Relaxed structures: Ag3AuI4

Biaxial strain was applied to Ag3AuI4 in the (0001) plane. Positive strain is tensile. The atoms and the rest of the lattice relaxed, so that the only stress is the imposed one.

Ag3AuI4 (P3m1), -0.5% biaxial strain in the (0001) plane, relaxed in PBE+D3(BJ) (VASP):
{"group": "P3m1", "cell": {"a": 4.378, "c": 14.692}, "sites": [["Ag", "1a", 0, 0, 0.3227], ["Ag", "1b", "1/3", "2/3", 0.9254], ["Ag", "1c", "2/3", "1/3", 0.4271], ["Au", "1a", 0, 0, 0.8271], ["I", "1a", 0, 0, 0.0198], ["I", "1a", 0, 0, 0.519], ["I", "1b", "1/3", "2/3", 0.7287], ["I", "1c", "2/3", "1/3", 0.2301]]}

Ag3AuI4 (P3m1), -1% biaxial strain in the (0001) plane, relaxed in PBE+D3(BJ) (VASP):
{"group": "P3m1", "cell": {"a": 4.356, "c": 14.742}, "sites": [["Ag", "1a", 0, 0, 0.3232], ["Ag", "1b", "1/3", "2/3", 0.9251], ["Ag", "1c", "2/3", "1/3", 0.4266], ["Au", "1a", 0, 0, 0.8274], ["I", "1a", 0, 0, 0.02], ["I", "1a", 0, 0, 0.5192], ["I", "1b", "1/3", "2/3", 0.7286], ["I", "1c", "2/3", "1/3", 0.2299]]}

Ag3AuI4 (P3m1), -1.5% biaxial strain in the (0001) plane, relaxed in PBE+D3(BJ) (VASP):
{"group": "P3m1", "cell": {"a": 4.334, "c": 14.794}, "sites": [["Ag", "1a", 0, 0, 0.3237], ["Ag", "1b", "1/3", "2/3", 0.9248], ["Ag", "1c", "2/3", "1/3", 0.426], ["Au", "1a", 0, 0, 0.8277], ["I", "1a", 0, 0, 0.0202], ["I", "1a", 0, 0, 0.5194], ["I", "1b", "1/3", "2/3", 0.7284], ["I", "1c", "2/3", "1/3", 0.2297]]}

Ag3AuI4 (P3m1), -1.5% biaxial strain in the (0001) plane, other dimensions held, relaxed in PBE+D3(BJ) (VASP):
{"group": "P3m1", "cell": {"a": 4.334, "c": 14.64}, "sites": [["Ag", "1a", 0, 0, 0.3232], ["Ag", "1b", "1/3", "2/3", 0.9254], ["Ag", "1c", "2/3", "1/3", 0.4267], ["Au", "1a", 0, 0, 0.8271], ["I", "1a", 0, 0, 0.0213], ["I", "1a", 0, 0, 0.5205], ["I", "1b", "1/3", "2/3", 0.7272], ["I", "1c", "2/3", "1/3", 0.2286]]}
